Crystal record: NaBrF6 (R-3m)

NaBrF6 was built from CsBrF6 (R-3m) by replacing Cs by Na.

VASP relaxed the cell in HSE06, with PBE PAW potentials (F, Na_pv, Br), a 520 eV cutoff, Gaussian smearing of 0.02 eV, 25% exact exchange screened at 0.2 1/Å, and energies, forces and stresses corrected to twice the k-points along each axis by r2SCAN's change. A copy was also relaxed with r2SCAN (VASP) and the machine-learned potential PET-MAD-S 1.6.

Computing times, on virtual CPUs of a shared Intel Xeon server
Method | k-points | One run
HSE06 (VASP) | 3×3×3 | not given
r2SCAN (VASP) | 5×5×5 | not given
rSCAN (Quantum ESPRESSO) | 5×5×5 | 8.5 min on 2 CPUs
TASK (VASP) | 5×5×5 | not given
DD-r2SCANH (VASP) | 3×3×3 | not given
PET-MAD-S 1.6 | n/a | under 1 s on 1 CPU
One run is the wall time to compute the 8-atom cell from scratch, at fixed geometry with those k-points, plus any analysis of its bands, orbitals and charges, which differs between methods. One run of DD-r2SCANH (VASP) leaves out the run for its permittivity. Semilocal runs correct the energies, forces and stresses of HSE06 (VASP) for a coarse k-mesh, and a single run's time leaves them out.

A machine-learned potential finds that this structure, once disturbed, distorts and gains at least 93 meV per atom. The formation energy's elemental references include the Br2 molecule. The HSE06 k-mesh is coarse, which can put its gap about 0.05 eV off.

The crystal is trigonal (R-3m). Its primitive cell in extended XYZ format, in Å:
8
Lattice="2.697 1.5571 5.0291 -2.697 1.5571 5.0291 0 -3.1143 5.0291" pbc="T T T"
F 1.3 -0.75 6.446
F -1.3 0.75 8.641
F 0 1.501 6.446
F 0 -1.501 8.641
F -1.3 -0.75 6.446
F 1.3 0.75 8.641
Br 0 0 7.544
Na 0 0 0

At 0 K, PBEsol in the program VASP finds it unstable, with imaginary vibration at the zone centre (down to 112i cm⁻¹).

Band gap (eV): HSE06 gives 5.10, r2SCAN gives 3.93
Formation energy (eV/atom): HSE06 gives −1.291, r2SCAN gives −1.442, PET-MAD-S 1.6 gives −1.447
Volume per atom (Å³): HSE06 gives 15.84, r2SCAN gives 15.07, PET-MAD-S 1.6 gives 15.02
Harmonic-mean hole mass (m_e): r2SCAN gives 3.81

The hybrid DD-r2SCANH in the program VASP disagrees on the band gap, giving 7.55 eV. TASK in the program GPAW has no result, as it didn't converge within the allowed steps.